Relaxed structures: LuVAs2Cl2

In LuVAs2Cl2, every Lu atom was replaced by Sc, La or Bi. Each began in the structure of LuVAs2Cl2, and the atoms and the lattice relaxed within its symmetry.

BiVAs2Cl2 (Pm), held on the lattice of LuVAs2Cl2, spin-polarized, relaxed in PBE+D3(BJ) (GPAW):
{"group": "Pm", "cell": {"a": 6.134, "b": 3.536, "c": 6.33, "beta": 91.48}, "sites": [["As", "1a", 0.3274, 0, 0.5648], ["As", "1b", 0.2533, 0.5, 0.3001], ["Bi", "1a", 0.0563, 0, 0.9073], ["Cl", "1a", 0.7713, 0, 0.3566], ["Cl", "1b", 0.6478, 0.5, 0.8172], ["V", "1b", 0.9439, 0.5, 0.5541]]}
